Relaxed structures: ZrS2

In a sheet of ZrS2, one S atom in 24 was replaced by As or I. All runs used one cell of 36 atoms, in which the atoms and the in-plane lattice relaxed.

A sheet of ZrS2, relaxed in r2SCAN (our DFT code):
36
Lattice="0 12.7918 0 -11.078 -6.3959 0 0 0 15.9144" pbc="T T F"
S -7.385 -4.264 6.522
S -9.232 -1.066 6.522
S -5.539 -1.066 6.522
S -1.846 -1.066 6.522
S -7.385 2.132 6.522
S -3.693 2.132 6.522
S 0 2.132 6.522
S -9.232 5.33 6.522
S -5.539 5.33 6.522
S -1.846 5.33 6.522
S -3.693 8.528 6.522
S 0 8.528 6.522
Zr -9.232 -3.198 7.957
Zr -5.539 -3.198 7.957
Zr -7.385 0 7.957
Zr -3.693 0 7.957
Zr 0 0 7.957
Zr -9.232 3.198 7.957
Zr -5.539 3.198 7.957
Zr -1.846 3.198 7.957
Zr -7.385 6.396 7.957
Zr -3.693 6.396 7.957
Zr 0 6.396 7.957
Zr -1.846 9.594 7.957
S -9.232 -5.33 9.393
S -7.385 -2.132 9.393
S -3.693 -2.132 9.393
S -9.232 1.066 9.393
S -5.539 1.066 9.393
S -1.846 1.066 9.393
S -7.385 4.264 9.393
S -3.693 4.264 9.393
S 0 4.264 9.393
S -5.539 7.462 9.393
S -1.846 7.462 9.393
S 0 10.66 9.393

A sheet of ZrS2, relaxed in vdW-DF3-opt2 (Quantum ESPRESSO):
36
Lattice="0 12.6618 0 -10.9654 -6.3309 0 0 0 15.9144" pbc="T T F"
S -7.31 -4.221 6.503
S -9.138 -1.055 6.503
S -5.483 -1.055 6.503
S -1.828 -1.055 6.503
S -7.31 2.11 6.503
S -3.655 2.11 6.503
S 0 2.11 6.503
S -9.138 5.276 6.503
S -5.483 5.276 6.503
S -1.828 5.276 6.503
S -3.655 8.441 6.503
S 0 8.441 6.503
Zr -9.138 -3.165 7.957
Zr -5.483 -3.165 7.957
Zr -7.31 0 7.957
Zr -3.655 0 7.957
Zr 0 0 7.957
Zr -9.138 3.165 7.957
Zr -5.483 3.165 7.957
Zr -1.828 3.165 7.957
Zr -7.31 6.331 7.957
Zr -3.655 6.331 7.957
Zr 0 6.331 7.957
Zr -1.828 9.496 7.957
S -9.138 -5.276 9.412
S -7.31 -2.11 9.412
S -3.655 -2.11 9.412
S -9.138 1.055 9.412
S -5.483 1.055 9.412
S -1.828 1.055 9.412
S -7.31 4.221 9.412
S -3.655 4.221 9.412
S 0 4.221 9.412
S -5.483 7.386 9.412
S -1.828 7.386 9.412
S 0 10.551 9.412

A sheet of ZrS2, relaxed in r2SCAN+D3(BJ)+SOC (our DFT code):
36
Lattice="0 12.7429 0 -11.0357 -6.3715 0 0 0 15.9144" pbc="T T F"
S -7.357 -4.248 6.517
S -9.196 -1.062 6.517
S -5.518 -1.062 6.517
S -1.839 -1.062 6.517
S -7.357 2.124 6.517
S -3.679 2.124 6.517
S 0 2.124 6.517
S -9.196 5.31 6.517
S -5.518 5.31 6.517
S -1.839 5.31 6.517
S -3.679 8.495 6.517
S 0 8.495 6.517
Zr -9.196 -3.186 7.957
Zr -5.518 -3.186 7.957
Zr -7.357 0 7.957
Zr -3.679 0 7.957
Zr 0 0 7.957
Zr -9.196 3.186 7.957
Zr -5.518 3.186 7.957
Zr -1.839 3.186 7.957
Zr -7.357 6.371 7.957
Zr -3.679 6.371 7.957
Zr 0 6.371 7.957
Zr -1.839 9.557 7.957
S -9.196 -5.31 9.398
S -7.357 -2.124 9.398
S -3.679 -2.124 9.398
S -9.196 1.062 9.398
S -5.518 1.062 9.398
S -1.839 1.062 9.398
S -7.357 4.248 9.398
S -3.679 4.248 9.398
S 0 4.248 9.398
S -5.518 7.433 9.398
S -1.839 7.433 9.398
S 0 10.619 9.398

As substituting for S in a sheet of ZrS2, 1 in 24, relaxed in r2SCAN (our DFT code):
36
Lattice="0 12.7726 0 -11.0614 -6.3863 0 0 0 15.9144" pbc="T T F"
S -7.359 -4.249 6.499
S -5.529 -1.063 6.519
S -1.857 -1.072 6.507
S -9.218 -1.049 6.507
S -7.373 2.126 6.519
S -3.69 2.129 6.519
S -0.015 2.138 6.499
S -9.218 5.304 6.499
S -5.517 5.314 6.507
S -1.845 5.324 6.519
S -3.685 8.516 6.519
S -0.001 8.513 6.519
Zr -11.047 -6.378 7.926
Zr -9.218 -3.209 7.926
Zr -7.388 6.394 7.926
Zr -5.531 -3.193 7.961
Zr -7.375 -0.005 7.958
Zr -3.682 0.002 7.958
Zr -9.218 3.193 7.961
Zr -5.535 3.196 7.958
Zr -1.843 3.193 7.961
Zr -3.692 6.389 7.958
Zr 0.001 6.381 7.958
Zr -1.839 9.583 7.958
S -7.374 -2.135 9.39
S -3.684 -2.127 9.395
S -9.218 1.061 9.395
S -5.531 1.064 9.398
S -1.838 1.067 9.39
S -11.056 4.261 9.39
S -7.38 4.261 9.39
S -3.69 4.259 9.395
S 0 4.251 9.39
S -5.536 7.454 9.39
S -1.844 7.451 9.398
As -9.218 -5.322 9.612

As substituting for S in a sheet of ZrS2, 1 in 24, relaxed in PBEsol (our DFT code):
36
Lattice="0 12.5523 0 -10.8706 -6.2762 0 0 0 15.9144" pbc="T T F"
S -7.224 -4.171 6.475
S -1.827 -1.055 6.492
S -9.059 -1.029 6.492
S -5.432 -1.041 6.508
S -7.244 2.086 6.508
S -3.63 2.093 6.508
S -0.023 2.105 6.475
S -9.059 5.203 6.475
S -5.421 5.222 6.492
S -1.815 5.235 6.508
S -3.617 8.369 6.508
S -0.003 8.362 6.508
Zr -10.858 -6.269 7.912
Zr -9.059 -3.152 7.912
Zr -7.259 6.283 7.912
Zr -5.435 -3.138 7.962
Zr -7.247 -0.009 7.963
Zr -3.616 0.005 7.963
Zr -9.059 3.137 7.962
Zr -5.443 3.142 7.963
Zr -1.812 3.138 7.962
Zr -3.631 6.281 7.963
Zr 0 6.267 7.963
Zr -1.804 9.418 7.963
S -10.866 -2.107 9.406
S -7.251 -2.107 9.406
S -3.62 -2.09 9.414
S -9.059 1.042 9.414
S -5.435 1.046 9.419
S -1.797 1.05 9.406
S -10.86 4.195 9.406
S -7.258 4.195 9.406
S -3.627 4.186 9.414
S -5.45 7.326 9.406
S -1.812 7.322 9.419
As -9.059 -5.23 9.605

As substituting for S in a sheet of ZrS2, 1 in 24, relaxed in vdW-DF3-opt2 (Quantum ESPRESSO):
36
Lattice="0 12.634 0 -10.9413 -6.317 0 0 0 15.9144" pbc="T T F"
S -7.275 -4.2 6.475
S -1.836 -1.06 6.486
S -9.118 -1.038 6.486
S -5.468 -1.05 6.499
S -7.293 2.102 6.499
S -3.651 2.106 6.499
S -0.019 2.117 6.475
S -9.118 5.242 6.475
S -5.458 5.257 6.486
S -1.826 5.267 6.499
S -3.643 8.423 6.499
S -0.001 8.419 6.499
Zr -10.928 -6.31 7.919
Zr -9.118 -3.173 7.919
Zr -7.307 6.324 7.919
Zr -5.47 -3.158 7.962
Zr -7.294 -0.008 7.959
Zr -3.641 0.004 7.959
Zr -9.118 3.158 7.962
Zr -5.477 3.162 7.959
Zr -1.824 3.159 7.962
Zr -3.654 6.321 7.959
Zr 0 6.309 7.959
Zr -1.817 9.479 7.959
S -10.94 -2.116 9.412
S -7.296 -2.116 9.412
S -3.643 -2.103 9.417
S -9.118 1.048 9.417
S -5.471 1.053 9.421
S -1.814 1.057 9.412
S -10.933 4.218 9.412
S -7.302 4.218 9.412
S -3.651 4.214 9.417
S -5.481 7.373 9.412
S -1.824 7.37 9.421
As -9.118 -5.264 9.632

As substituting for S in a sheet of ZrS2, 1 in 24, relaxed in r2SCAN+D3(BJ)+SOC (our DFT code):
36
Lattice="0 12.7261 0 -11.0211 -6.3631 0 0 0 15.9144" pbc="T T F"
S -7.333 -4.234 6.495
S -5.509 -1.059 6.514
S -1.851 -1.069 6.502
S -9.184 -1.044 6.502
S -7.347 2.119 6.514
S -3.676 2.121 6.514
S -0.014 2.129 6.495
S -9.184 5.286 6.495
S -5.497 5.294 6.502
S -1.838 5.304 6.514
S -3.671 8.484 6.514
S -0.001 8.482 6.514
Zr -11.01 -6.357 7.925
Zr -9.184 -3.194 7.925
Zr -7.358 6.369 7.925
Zr -5.51 -3.181 7.962
Zr -7.348 -0.005 7.958
Zr -3.669 0.002 7.958
Zr -9.184 3.181 7.962
Zr -5.515 3.184 7.958
Zr -1.837 3.182 7.962
Zr -3.678 6.365 7.958
Zr 0 6.358 7.958
Zr -1.833 9.547 7.958
S -7.347 -2.126 9.395
S -3.671 -2.119 9.4
S -9.184 1.057 9.4
S -5.511 1.061 9.403
S -1.832 1.064 9.395
S -11.016 4.244 9.395
S -7.352 4.244 9.395
S -3.677 4.244 9.4
S 0 4.237 9.395
S -5.515 7.427 9.395
S -1.837 7.424 9.403
As -9.184 -5.303 9.609

As substituting for S in a sheet of ZrS2, 1 in 24, relaxed in LDA (CP2K):
36
Lattice="0 12.425 0 -10.7603 -6.2125 0 0 0 15.9144" pbc="T T F"
S -7.153 -4.13 6.486
S -8.967 -1.025 6.498
S -5.377 -1.031 6.509
S -1.802 -1.041 6.498
S -7.172 2.066 6.509
S -3.592 2.072 6.509
S -0.021 2.083 6.486
S -8.967 5.153 6.486
S -5.371 5.172 6.498
S -1.797 5.181 6.509
S -3.581 8.284 6.509
S -0.002 8.278 6.509
Zr -10.747 -6.205 7.923
Zr -8.967 -3.121 7.923
Zr -7.186 6.22 7.923
Zr -5.378 -3.105 7.961
Zr -7.173 -0.009 7.959
Zr -3.579 0.005 7.959
Zr -8.967 3.104 7.961
Zr -5.388 3.11 7.959
Zr -1.795 3.107 7.961
Zr -3.594 6.218 7.959
Zr -0.001 6.203 7.959
Zr -1.785 9.323 7.959
S -7.174 -2.081 9.402
S -3.582 -2.068 9.405
S -8.967 1.03 9.405
S -5.38 1.035 9.41
S -1.784 1.04 9.402
S -10.752 4.147 9.402
S -7.182 4.147 9.402
S -3.591 4.144 9.405
S 0 4.131 9.402
S -1.793 7.248 9.41
S -5.389 7.253 9.402
As -8.967 -5.177 9.603

I substituting for S in a sheet of ZrS2, 1 in 24, relaxed in r2SCAN (our DFT code):
36
Lattice="0 12.8086 0 -11.0925 -6.4043 0 0 0 15.9144" pbc="T T F"
S -5.557 -1.074 6.496
S -1.877 -1.084 6.47
S -9.244 -1.034 6.47
S -7.395 2.148 6.496
S -3.686 2.129 6.496
S -5.518 5.32 6.47
S -1.838 5.33 6.496
S -3.709 8.533 6.496
S 0 8.552 6.496
S -11.045 -4.297 6.577
S -7.443 -4.297 6.577
S -9.244 5.392 6.577
Zr -5.552 -3.206 7.946
Zr -9.244 -3.048 7.902
Zr -0.134 -0.077 7.902
Zr -7.383 0.04 7.942
Zr -3.738 -0.009 7.942
Zr -9.244 3.209 7.946
Zr -5.518 3.172 7.942
Zr -1.843 3.199 7.946
Zr -7.261 6.327 7.902
Zr -3.657 6.395 7.942
Zr -0.013 6.444 7.942
Zr -1.877 9.576 7.942
S -7.395 -2.099 9.378
S -3.712 -2.143 9.381
S -1.88 1.05 9.378
S -9.244 1.084 9.381
S -5.546 1.067 9.402
S -7.364 4.252 9.378
S -3.683 4.261 9.381
S 0 4.305 9.378
S -5.515 7.454 9.378
S -1.849 7.472 9.402
S -0.031 10.656 9.378
I -9.244 -5.337 9.937

I substituting for S in a sheet of ZrS2, 1 in 24, relaxed in PBEsol (our DFT code):
36
Lattice="0 12.5925 0 -10.9055 -6.2963 0 0 0 15.9144" pbc="T T F"
S -5.464 -1.055 6.486
S -1.85 -1.068 6.46
S -9.088 -1.011 6.46
S -7.27 2.111 6.486
S -3.625 2.092 6.486
S -5.42 5.228 6.46
S -1.807 5.241 6.486
S -3.645 8.388 6.486
S -0.001 8.407 6.486
S -10.861 -4.223 6.553
S -7.315 -4.223 6.553
S -9.088 5.298 6.553
Zr -5.459 -3.151 7.946
Zr -9.088 -3.006 7.899
Zr -0.123 -0.071 7.899
Zr -7.26 0.037 7.946
Zr -3.673 -0.009 7.946
Zr -5.426 3.12 7.946
Zr -1.812 3.145 7.946
Zr -9.088 3.155 7.946
Zr -7.147 6.225 7.899
Zr -3.598 6.287 7.946
Zr -0.011 6.334 7.946
Zr -1.845 9.416 7.946
S -7.271 -2.069 9.392
S -3.65 -2.108 9.399
S -5.453 1.049 9.42
S -1.843 1.033 9.392
S -9.088 1.067 9.399
S -7.244 4.183 9.392
S -3.62 4.189 9.399
S 0.001 4.228 9.392
S -5.427 7.33 9.392
S -1.818 7.346 9.42
S -0.027 10.479 9.392
I -9.088 -5.247 9.916

I substituting for S in a sheet of ZrS2, 1 in 24, relaxed in vdW-DF3-opt2 (Quantum ESPRESSO):
36
Lattice="0 12.6732 0 -10.9753 -6.3366 0 0 0 15.9144" pbc="T T F"
S -10.932 -4.25 6.55
S -7.361 -4.25 6.55
S -5.499 -1.062 6.479
S -1.861 -1.074 6.453
S -9.146 -1.019 6.453
S -7.317 2.125 6.479
S -3.648 2.106 6.479
S -9.146 5.331 6.55
S -5.456 5.262 6.453
S -1.818 5.275 6.479
S -3.669 8.442 6.479
S 0 8.461 6.479
Zr -5.493 -3.171 7.947
Zr -9.146 -3.022 7.898
Zr -0.127 -0.073 7.898
Zr -7.305 0.038 7.945
Zr -3.697 -0.009 7.945
Zr -5.46 3.139 7.945
Zr -9.146 3.175 7.947
Zr -1.824 3.165 7.947
Zr -7.19 6.264 7.898
Zr -3.62 6.327 7.945
Zr -0.011 6.375 7.945
Zr -1.857 9.476 7.945
S -7.318 -2.08 9.398
S -3.673 -2.121 9.404
S -1.857 1.04 9.398
S -9.146 1.073 9.404
S -5.488 1.056 9.425
S -7.289 4.209 9.398
S -3.644 4.216 9.404
S 0.001 4.257 9.398
S -5.46 7.376 9.398
S -1.829 7.393 9.425
S -0.028 10.546 9.398
I -9.146 -5.281 9.934

I substituting for S in a sheet of ZrS2, 1 in 24, relaxed in r2SCAN+D3(BJ)+SOC (our DFT code):
36
Lattice="0 12.757 0 -11.0479 -6.3785 0 0 0 15.9144" pbc="T T F"
S -5.535 -1.07 6.492
S -1.87 -1.079 6.466
S -9.207 -1.03 6.466
S -7.366 2.139 6.492
S -3.671 2.12 6.492
S -5.496 5.299 6.466
S -1.831 5.309 6.492
S -3.694 8.499 6.492
S 0 8.517 6.492
S -11.002 -4.279 6.57
S -7.412 -4.279 6.57
S -9.207 5.369 6.57
Zr -5.53 -3.193 7.946
Zr -9.207 -3.039 7.902
Zr -0.13 -0.075 7.902
Zr -7.353 0.039 7.942
Zr -3.722 -0.009 7.942
Zr -9.207 3.196 7.946
Zr -5.497 3.16 7.942
Zr -1.835 3.186 7.946
Zr -7.235 6.303 7.902
Zr -3.643 6.37 7.942
Zr -0.012 6.417 7.942
Zr -1.869 9.538 7.942
S -7.365 -2.092 9.383
S -3.697 -2.134 9.387
S -1.871 1.046 9.383
S -9.207 1.079 9.387
S -5.524 1.063 9.407
S -7.336 4.235 9.383
S -3.669 4.244 9.387
S 0 4.287 9.383
S -5.494 7.425 9.383
S -1.841 7.442 9.407
S -0.03 10.614 9.383
I -9.207 -5.315 9.939

I substituting for S in a sheet of ZrS2, 1 in 24, relaxed in HSE06 (our DFT code):
36
Lattice="0 12.7446 0 -11.0371 -6.3723 0 0 0 15.9144" pbc="T T F"
S -5.529 -1.069 6.498
S -1.869 -1.079 6.47
S -9.198 -1.028 6.47
S -7.359 2.137 6.498
S -3.668 2.118 6.498
S -5.489 5.293 6.47
S -1.829 5.303 6.498
S -3.691 8.49 6.498
S 0.001 8.509 6.498
S -10.991 -4.275 6.576
S -7.404 -4.275 6.576
S -9.198 5.363 6.576
Zr -5.525 -3.19 7.946
Zr -9.198 -3.034 7.903
Zr -0.132 -0.076 7.903
Zr -7.346 0.04 7.943
Zr -3.72 -0.01 7.943
Zr -9.198 3.194 7.946
Zr -5.49 3.156 7.943
Zr -1.833 3.182 7.946
Zr -7.226 6.296 7.903
Zr -3.639 6.363 7.943
Zr -0.012 6.412 7.943
Zr -1.868 9.528 7.943
S -11.036 -2.09 9.378
S -7.359 -2.09 9.378
S -3.694 -2.133 9.381
S -1.869 1.044 9.378
S -9.198 1.08 9.381
S -5.519 1.062 9.403
S -7.328 4.232 9.378
S -3.664 4.239 9.381
S -5.489 7.416 9.378
S -1.84 7.434 9.403
S -0.031 10.604 9.378
I -9.198 -5.31 9.925

I substituting for S in a sheet of ZrS2, 1 in 24, relaxed in LDA (CP2K):
36
Lattice="0 12.4627 0 -10.793 -6.2313 0 0 0 15.9144" pbc="T T F"
S -1.828 -1.056 6.466
S -8.994 -1.005 6.466
S -5.407 -1.045 6.489
S -7.195 2.09 6.489
S -3.587 2.071 6.489
S -5.367 5.176 6.466
S -1.788 5.186 6.489
S -3.609 8.302 6.489
S 0 8.321 6.489
S -10.749 -4.18 6.559
S -7.24 -4.18 6.559
S -8.994 5.244 6.559
Zr -5.402 -3.119 7.946
Zr -8.994 -2.978 7.904
Zr -0.12 -0.069 7.904
Zr -7.185 0.036 7.943
Zr -3.634 -0.009 7.943
Zr -8.994 3.122 7.946
Zr -5.37 3.089 7.943
Zr -1.794 3.113 7.946
Zr -7.076 6.162 7.904
Zr -3.561 6.222 7.943
Zr -0.01 6.268 7.943
Zr -1.825 9.32 7.943
S -3.612 -2.085 9.392
S -7.194 -2.045 9.388
S -5.397 1.039 9.412
S -1.827 1.023 9.388
S -8.994 1.055 9.392
S -7.168 4.137 9.388
S -3.583 4.146 9.392
S -0.001 4.187 9.388
S -5.368 7.255 9.388
S -1.799 7.27 9.412
S -0.028 10.369 9.388
I -8.994 -5.193 9.92
